Relaxed structures: BaPdTe

Films of BaPdTe were cut with (100) or (110) faces. Each has the bulk's composition, and bare surfaces. Indices refer to the conventional cell of the ordered crystal (I41md). The in-plane lattice was held at the bulk's, and all atoms relaxed.

The (100) surface of BaPdTe (I41md), 9.2 Å film, relaxed in r2SCAN:
24
Lattice="16.3584 0 0 0 4.6598 0 0 0 19.8876" pbc="T T F"
Te 15.158 2.33 6.209
Te 2.895 0 6.258
Ba 12.665 0 6.409
Pd 1.542 2.33 6.559
Ba 7.577 2.33 6.876
Pd 5.314 0 7.169
Te 10.82 2.33 8.335
Ba 0.167 0 8.423
Pd 13.538 2.33 8.422
Pd 9.504 0 8.584
Ba 3.855 2.33 8.943
Te 6.864 0 9.241
Te 15.043 2.33 10.646
Ba 12.034 0 10.945
Pd 1.325 2.33 11.303
Pd 5.359 0 11.466
Ba 8.346 2.33 11.464
Te 2.641 0 11.553
Pd 13.494 2.33 12.719
Ba 15.756 0 13.011
Pd 9.722 0 13.329
Ba 4.485 2.33 13.479
Te 11.074 2.33 13.63
Te 6.979 0 13.678

The (100) surface of BaPdTe (I41md), 9.2 Å film, relaxed in PBEsol:
24
Lattice="16.1153 0 0 0 4.5919 0 0 0 19.8876" pbc="T T F"
Te 2.834 0 6.274
Te 14.938 2.296 6.258
Ba 12.463 0 6.473
Pd 1.507 2.296 6.597
Ba 7.471 2.296 6.904
Pd 5.238 0 7.168
Te 10.665 2.296 8.383
Pd 13.353 2.296 8.445
Ba 0.167 0 8.466
Pd 9.362 0 8.611
Ba 3.81 2.296 8.938
Te 6.755 0 9.242
Te 14.813 2.296 10.646
Ba 11.868 0 10.95
Pd 1.304 2.296 11.276
Pd 5.295 0 11.442
Ba 8.225 2.296 11.422
Te 2.608 0 11.505
Pd 13.295 2.296 12.719
Ba 15.529 0 12.983
Pd 9.564 0 13.291
Ba 4.406 2.296 13.415
Te 6.88 0 13.629
Te 10.892 2.296 13.614

The (110) surface of BaPdTe (I41md), 11.4 Å film, relaxed in r2SCAN:
21
Lattice="8.8179 0.0005 0 -2.4628 6.1125 0 0 0 22.7406" pbc="T T F"
Te 1.355 0.504 6.266
Ba -1.209 3.101 6.572
Pd 5.263 5.926 6.852
Te 5.502 0.58 7.969
Ba 3.106 3.109 8.095
Pd 0.573 5.576 8.117
Pd 6.297 2.511 9.674
Ba -2.462 6.11 9.712
Te 0.017 3.547 9.754
Pd 1.944 2.56 11.37
Te 4.451 3.569 11.37
Ba 1.927 6.105 11.37
Te 1.24 0.512 12.987
Ba -1.233 3.058 13.029
Pd 5.048 5.612 13.066
Ba 3.162 2.969 14.646
Pd 0.584 5.547 14.624
Te 5.599 0.341 14.772
Pd 6.67 2.434 15.888
Ba -2.416 6.096 16.168
Te 0.095 3.633 16.475

The (110) surface of BaPdTe (I41md), 11.4 Å film, relaxed in PBEsol:
21
Lattice="8.6872 -0.0004 0 -2.4269 6.0234 0 0 0 22.7406" pbc="T T F"
Te 1.343 0.507 6.331
Ba -1.202 3.057 6.648
Pd 5.188 5.821 6.912
Te 5.42 0.573 8.02
Ba 3.061 3.07 8.143
Pd 0.566 5.506 8.155
Ba 8.685 0 9.737
Pd 6.203 2.477 9.704
Te 0.014 3.501 9.776
Pd 1.907 2.519 11.37
Te 4.383 3.516 11.37
Ba 1.894 6.014 11.37
Te 1.223 0.499 12.965
Ba 7.472 3.009 13.003
Pd 4.974 5.527 13.036
Ba 3.121 2.922 14.598
Pd 0.585 5.459 14.585
Te 5.516 0.333 14.72
Pd 6.561 2.413 15.828
Ba -2.387 5.999 16.092
Te 0.106 3.577 16.409
